Magnetic moments of Co2Mn5VO12 (C2/m)

The starting structure is that of BiMn7O12 (C2/m), with the Mn on one of its sites replaced by Co, and Bi replaced by V.

Method
VASP relaxed the atoms and the lattice in PBE+U, with PBE PAW potentials (O, V_pv, Mn_pv, Co), a 520 eV cutoff, Gaussian smearing of 0.05 eV, U = 3.25 eV on V d, U = 3.9 eV on Mn d, U = 3.32 eV on Co d and 4×4×5 k-points along the computed cell's own vectors. r2SCAN was run once at that geometry, with no U, from the same starting spins. The spins are collinear and spin–orbit coupling is left out, so no moment has an orbital part. An atom's moment is the part within a sphere round it, so the atoms' moments needn't add up to the cell's. In a test, such moments on V to Ni lay typically 0.2 to 0.4 μB from measured ordered moments. In a test, a search of spin orders like the one below ended with antiparallel spins for three in four known antiferromagnets, and with parallel ones for seven in eight ferromagnets.

Computing times, on virtual CPUs of a shared server
Method | k-points | Work | Runs | Total CPU time
PBE+U (VASP) | 4×4×5 | 1 cell of 20 atoms, relaxed | 26 | 46 h
r2SCAN (VASP) | 4×4×5 | 1 cell of 20 atoms, fixed geometry | 1 | 87 min
A total includes any relaxation, mostly from another method's geometry, and further runs for band edges, spin states, other properties or references, whose cells and meshes can differ.

A machine-learned potential finds that the relaxed structure, once disturbed, distorts and gains about 50 meV per atom or more. In a metal, r2SCAN tends to overstate moments. The PBE+U formation energy is against the pure elements, each relaxed by the same method but with no U on V, Mn or Co. It includes the fitted corrections of Wang et al. (2021) that the Materials Project uses: −0.687 eV for each O, −1.700 eV for each V, −1.668 eV for each Mn and −1.638 eV for each Co. In a test on known compounds, such values lay typically 0.05 eV per atom from measured enthalpies, and over 0.18 in one case of ten. It doesn't show whether the crystal is stable against other compounds.

Structure
The crystal is monoclinic, C2/m (No. 12), with a = 10.447 Å, b = 7.292 Å, c = 7.417 Å, β = 133.9°. These and the sites are of the conventional cell, and the computed one has 20 atoms.

Element | Site | Position | Spin moment in PBE+U (μB) | Spin moment in r2SCAN (μB)
O | 8j | 0.3105, 0.1781, 0.3047 | −0.05 | 0.03
O | 4i | 0.8487, 0, 0.1268 | −0.14 | −0.08
O | 4i | 0.1999, 0, 0.5315 | −0.03 | 0.06
O | 8j | 0.4906, 0.2044, 0.1597 | −0.08 | −0.01
V | 2a | 0, 0, 0 | 2.19 | 2.30
Mn | 2c | 0, 0, 1/2 | 4.04 | 3.89
Mn | 2d | 0, 1/2, 1/2 | 3.95 | 3.80
Mn | 2b | 0, 1/2, 0 | 3.99 | 3.87
Mn | 4e | 1/4, 1/4, 0 | 3.55 | 3.26
Co | 4f | 1/4, 1/4, 1/2 | 2.42 | 2.34

Results
Property | Method and value
Net spin moment of the 20-atom cell | PBE+U gives 26.00 μB, r2SCAN gives 26.01 μB
Formation energy | PBE+U gives −1.728 eV/atom
Volume | PBE+U gives 10.17 Å³ per atom

In PBE+U the state given has parallel spins, and no gap or one of under 0.1 eV. Its spins started with sizes of 3 μB on V, 5 μB on Mn and 4 μB on Co. The crystal was first relaxed from a start with parallel spins, and two other patterns of signs were then tried at that geometry. The first state is the one given. The nearest other had antiparallel spins that don't cancel, with a net moment of 2.00 μB for this cell, and lay 40 meV per atom of Co, Mn or V above it. An order that wasn't tried may lie lower. The same was done from low starting moments on Co, which ended 16 meV per atom higher, with up to 0.2 μB on Co. The relaxation kept the symmetry of the atoms and their starting spins. Any distortions of under 0.02 Å were then averaged out.